Relaxed structures: BiSb3Se3Te3

A uniaxial stress strained BiSb3Se3Te3 along [100]. Positive strain is tensile. Indices refer to the conventional cell of the ordered crystal (Cm). On the hexagonal axes of the simpler crystal in which Se and Sb aren't told apart, [100] is of the type <10-10>. The atoms and the rest of the lattice relaxed, so that the only stress is the imposed one.

BiSb3Se3Te3 (R3m), relaxed in PBE+D3(BJ) (VASP):
{"group": "R3m", "cell": {"a": 4.179, "c": 58.097}, "sites": [["Bi", "3a", 0, 0, 0.2018], ["Sb", "3a", 0, 0, 0.2952], ["Sb", "3a", 0, 0, 0.6977], ["Sb", "3a", 0, 0, 0.8051], ["Se", "3a", 0, 0, 0.5023], ["Se", "3a", 0, 0, 0.6033], ["Se", "3a", 0, 0, 0.8952], ["Te", "3a", 0, 0, 0.1082], ["Te", "3a", 0, 0, 0.3948], ["Te", "3a", 0, 0, 0.9964]]}

BiSb3Se3Te3 (R3m), -1.6% uniaxial strain along [100], relaxed in PBE+D3(BJ) (VASP):
{"group": "Cm", "cell": {"a": 7.119, "b": 4.198, "c": 19.66, "beta": 97.55}, "sites": [["Bi", "2a", 0.2989, 0.5, 0.3949], ["Sb", "2a", 0.1956, 0, 0.5847], ["Sb", "2a", 0.2032, 0.5, 0.1142], ["Sb", "2a", 0.3019, 0, 0.9069], ["Se", "2a", 0.1053, 0, 0.3145], ["Se", "2a", 0.3963, 0, 0.1898], ["Se", "2a", 0.4981, 0, 0.4932], ["Te", "2a", 0.0032, 0, 0.0105], ["Te", "2a", 0.1049, 0.5, 0.8157], ["Te", "2a", 0.3926, 0.5, 0.6756]]}

BiSb3Se3Te3 (R3m), -0.8% uniaxial strain along [100], relaxed in PBE+D3(BJ) (VASP):
{"group": "Cm", "cell": {"a": 7.177, "b": 4.189, "c": 19.591, "beta": 97.33}, "sites": [["Bi", "2a", 0.2985, 0.5, 0.3948], ["Sb", "2a", 0.1953, 0, 0.5847], ["Sb", "2a", 0.204, 0.5, 0.1143], ["Sb", "2a", 0.3021, 0, 0.9069], ["Se", "2a", 0.105, 0, 0.3145], ["Se", "2a", 0.3965, 0, 0.1899], ["Se", "2a", 0.4979, 0, 0.4931], ["Te", "2a", 0.0034, 0, 0.0106], ["Te", "2a", 0.1051, 0.5, 0.8157], ["Te", "2a", 0.3922, 0.5, 0.6755]]}

BiSb3Se3Te3 (R3m), +0.8% uniaxial strain along [100], relaxed in PBE+D3(BJ) (VASP):
{"group": "Cm", "cell": {"a": 7.293, "b": 4.171, "c": 19.446, "beta": 96.91}, "sites": [["Bi", "2a", 0.2979, 0.5, 0.3946], ["Sb", "2a", 0.1945, 0, 0.5846], ["Sb", "2a", 0.2057, 0.5, 0.1146], ["Sb", "2a", 0.3026, 0, 0.9069], ["Se", "2a", 0.1045, 0, 0.3144], ["Se", "2a", 0.3968, 0, 0.1901], ["Se", "2a", 0.4974, 0, 0.493], ["Te", "2a", 0.0038, 0, 0.0107], ["Te", "2a", 0.1054, 0.5, 0.8156], ["Te", "2a", 0.3915, 0.5, 0.6755]]}

BiSb3Se3Te3 (R3m), +1.6% uniaxial strain along [100], relaxed in PBE+D3(BJ) (VASP):
{"group": "Cm", "cell": {"a": 7.351, "b": 4.163, "c": 19.372, "beta": 96.74}, "sites": [["Bi", "2a", 0.2974, 0.5, 0.3945], ["Sb", "2a", 0.194, 0, 0.5846], ["Sb", "2a", 0.2066, 0.5, 0.1148], ["Sb", "2a", 0.303, 0, 0.9069], ["Se", "2a", 0.1042, 0, 0.3143], ["Se", "2a", 0.397, 0, 0.1902], ["Se", "2a", 0.4972, 0, 0.4929], ["Te", "2a", 0.004, 0, 0.0108], ["Te", "2a", 0.1056, 0.5, 0.8155], ["Te", "2a", 0.3911, 0.5, 0.6755]]}

BiSb3Se3Te3 (R3m), +1.6% uniaxial strain along [100], other dimensions held, relaxed in PBE+D3(BJ) (VASP):
{"group": "Cm", "cell": {"a": 7.351, "b": 4.177, "c": 19.509, "beta": 97.17}, "sites": [["Bi", "2a", 0.2965, 0.5, 0.395], ["Sb", "2a", 0.1948, 0, 0.5844], ["Sb", "2a", 0.2079, 0.5, 0.1142], ["Sb", "2a", 0.302, 0, 0.9071], ["Se", "2a", 0.1024, 0, 0.3154], ["Se", "2a", 0.3989, 0, 0.1892], ["Se", "2a", 0.4971, 0, 0.4931], ["Te", "2a", 0.004, 0, 0.0106], ["Te", "2a", 0.1035, 0.5, 0.8163], ["Te", "2a", 0.393, 0.5, 0.6748]]}
